Crystal record: ZrTa3Pt2Ge4 (P-1)

ZrTa3Pt2Ge4 was derived from Zr2PtGe2 (C2/m) by replacing 75% of the Zr by Ta in an ordered pattern, then rearranging the Ta and Zr atoms into a pattern of space group P-1.

How was it computed?
r2SCAN: meta-GGA DFT (our DFT code), gave the structure
HSE06: hybrid DFT (our DFT code), at the r2SCAN geometry
PBEsol: plane-wave DFT (our DFT code), relaxed for itself

Computing times, on virtual CPUs of a shared AMD EPYC server
Method | k-points | One run
r2SCAN (our DFT code) | 6×5×4 | 4 min on 4 CPUs
r2SCAN (VASP) | 6×5×4 | not given
PBEsol (our DFT code) | 6×5×4 | 3 min on 2 CPUs
r2SCAN+D3(BJ)-ATM (our DFT code) | 6×5×4 | 92 s on 4 CPUs
HSE06 (our DFT code) | 6×5×4 | 2.9 min on 16 CPUs
One run is the wall time to compute the 20-atom cell from scratch, at fixed geometry with those k-points, plus any analysis of its bands, orbitals and charges, which differs between methods.

HSE06 tends to make a metal's bands too wide and its moments too large, so a GGA is often nearer to measurement. The density of states is a broadened average over interpolated bands, and can be 20% or more from the value at the Fermi level itself.

Where are the atoms?
data_ZrTa3Pt2Ge4
_symmetry_space_group_name_H-M 'P-1'
_symmetry_Int_Tables_number 2
_cell_length_a 5.522
_cell_length_b 7.651
_cell_length_c 8.713
_cell_angle_alpha 77.83
_cell_angle_beta 89.08
_cell_angle_gamma 69.64
loop_
_atom_site_label
_atom_site_fract_x
_atom_site_fract_y
_atom_site_fract_z
Ge1 0.2779 0.5367 0.0491
Ge2 0.2803 0.0331 0.0615
Ge3 0.197 0.6703 0.5988
Ge4 0.2051 0.1768 0.5953
Ta1 0.6054 0.6695 0.2014
Zr1 0.6336 0.1691 0.1914
Ta2 0.2854 0.4622 0.3884
Ta3 0.7165 0.0592 0.6079
Pt1 0.0444 0.8109 0.1678
Pt2 0.0665 0.3138 0.1774

What does the calculation predict?
Property | r2SCAN | HSE06 | PBEsol
Formation energy (eV/atom) | −0.454 | n/a | −0.478
Volume per atom (Å³) | 16.83 | n/a | 16.54
Density of states within 0.4 eV of E_F (states/eV per atom) | 0.35 | 0.28 | 0.39

It has no band gap in r2SCAN. It has none in HSE06 either.

What is known of its stability?
At 0 K, the machine-learned potential PET-OMAD-S finds no imaginary vibration in a supercell of 40 atoms.